Relaxed structures: KBiS2

One point defect at a time was put into KBiS2: S vacancy; Bi-on-S antisite; Ar interstitial. The perfect cell has 28 atoms. Its lattice was held, and the atoms relaxed.

A neutral Bi-on-S antisite in KBiS2 (R-3m), 28-atom cell, spin-polarized, relaxed in r2SCAN:
{"group": "R3", "cell": {"a": 10.92, "c": 22.19}, "sites": [["Bi", "3a", 0, 0, 0.4649], ["Bi", "3a", 0, 0, 0.7124], ["Bi", "9b", 0.0505, 0.8076, 0.3803], ["Bi", "9b", 0.1423, 0.428, 0.7128], ["K", "3a", 0, 0, 0.2122], ["K", "9b", 0.0405, 0.8068, 0.8798], ["K", "9b", 0.1274, 0.3987, 0.22], ["S", "3a", 0, 0, 0.9755], ["S", "9b", 0.0427, 0.8043, 0.1169], ["S", "9b", 0.0612, 0.8242, 0.6405], ["S", "9b", 0.1405, 0.4296, 0.451], ["S", "9b", 0.153, 0.4296, 0.977]]}

A neutral Bi-on-S antisite in KBiS2 (R-3m), 28-atom cell, spin-polarized, relaxed in PBEsol:
{"group": "R3", "cell": {"a": 10.82, "c": 22.012}, "sites": [["Bi", "3a", 0, 0, 0.4655], ["Bi", "3a", 0, 0, 0.7125], ["Bi", "9b", 0.0517, 0.808, 0.38], ["Bi", "9b", 0.1423, 0.4288, 0.7129], ["K", "3a", 0, 0, 0.2122], ["K", "9b", 0.0404, 0.8061, 0.8797], ["K", "9b", 0.1268, 0.3991, 0.2202], ["S", "3a", 0, 0, 0.975], ["S", "9b", 0.0436, 0.805, 0.1172], ["S", "9b", 0.0598, 0.8231, 0.6403], ["S", "9b", 0.1406, 0.4298, 0.4513], ["S", "9b", 0.1528, 0.4297, 0.9767]]}

A neutral Ar interstitial in KBiS2 (R-3m), 28-atom cell, relaxed in r2SCAN:
{"group": "R3", "cell": {"a": 10.92, "c": 22.19}, "sites": [["Ar", "3a", 0, 0, 0.1367], ["Bi", "3a", 0, 0, 0.9929], ["Bi", "9b", 0.0557, 0.8174, 0.6651], ["Bi", "9b", 0.1375, 0.4329, 0.0011], ["K", "3a", 0, 0, 0.4978], ["K", "9b", 0.0487, 0.7795, 0.1709], ["K", "9b", 0.1477, 0.4325, 0.4989], ["S", "3a", 0, 0, 0.2696], ["S", "3a", 0, 0, 0.734], ["S", "9b", 0.0462, 0.8189, 0.9292], ["S", "9b", 0.0477, 0.8098, 0.4029], ["S", "9b", 0.1285, 0.4026, 0.7355], ["S", "9b", 0.1374, 0.4295, 0.259]]}

A neutral Ar interstitial in KBiS2 (R-3m), 28-atom cell, relaxed in PBEsol:
{"group": "R3", "cell": {"a": 10.82, "c": 22.012}, "sites": [["Ar", "3a", 0, 0, 0.1385], ["Bi", "3a", 0, 0, 0.9958], ["Bi", "9b", 0.0512, 0.8143, 0.6649], ["Bi", "9b", 0.1384, 0.4301, 0.0003], ["K", "3a", 0, 0, 0.4973], ["K", "9b", 0.0495, 0.7785, 0.1706], ["K", "9b", 0.1456, 0.4325, 0.4988], ["S", "3a", 0, 0, 0.2699], ["S", "3a", 0, 0, 0.735], ["S", "9b", 0.0464, 0.8175, 0.9292], ["S", "9b", 0.0488, 0.8097, 0.403], ["S", "9b", 0.132, 0.4067, 0.7353], ["S", "9b", 0.1381, 0.4296, 0.2588]]}
